Crystal record: RuOS (Pmn21)

The starting structure is that of RuO2 (P4_2/mnm), with 1/2 of the O replaced by S in one ordered arrangement.

Method
PBEsol: plane-wave DFT (VASP), gave the structure
G0W0@PBE: many-body GW (VASP), at the PBEsol geometry
SevenNet-l3i5: machine-learned potential, relaxed for itself

Computing times, on virtual CPUs of a shared server
Method | k-points | One run
PBEsol (VASP) | 8×5×6 | not given
r2SCAN (Quantum ESPRESSO) | 8×5×6 | 3.6 min on 4 CPUs
HSE06@PBE (GPAW) | 4×3×4 | not given
G0W0@PBE (VASP) | 4×2×3 | not given
SevenNet-l3i5 | n/a | under 1 s on 1 CPU
One run is the wall time to compute the 6-atom cell from scratch, at fixed geometry with those k-points, plus any analysis of its bands, orbitals and charges, which differs between methods.

The G0W0@PBE k-mesh misses a band edge, which was reached by a step of 0.44 eV along the PBEsol bands. The formation energy's elemental references include the S8 molecule. In PBEsol, the conduction edge lies off the points of symmetry and was only roughly located, which at times puts the electron mass 10% or more off.

Structure
The crystal is orthorhombic (Pmn21). Its primitive cell in POSCAR format:
RuOS
1.0
3.3187 0 0
0 5.1938 0
0 0 4.1549
O S Ru
2 2 2
Direct
0.5 0.6472 0.3402
0 0.3528 0.8402
0.5 0.8501 0.6712
0 0.1499 0.1712
0.5 0.2522 0.4886
0 0.7478 0.9886

Ru has 3 O at 2.14 to 2.27 and 3 S at 2.19 to 2.22 Å.

Properties
Property | Method and value
Band gap (eV) | PBEsol gives 1.26, G0W0@PBE gives 1.99
Formation energy (eV/atom) | PBEsol gives −0.811, SevenNet-l3i5 gives −0.346
Volume per atom (Å³) | PBEsol gives 11.94, SevenNet-l3i5 gives 13.18
Mean static permittivity | PBEsol gives 18.8
Bulk modulus (GPa) | PBEsol gives 219, SevenNet-l3i5 gives 258
Harmonic-mean electron mass (m_e) | PBEsol gives 0.539

In PBEsol the gap is indirect; the valence edge is mainly Ru d; the conduction edge is mainly Ru d. The hybrid HSE06@PBE in the program GPAW disagrees on the band gap, giving 2.79 eV.

Stability
At 0 K, PBEsol finds no imaginary vibration at the zone centre.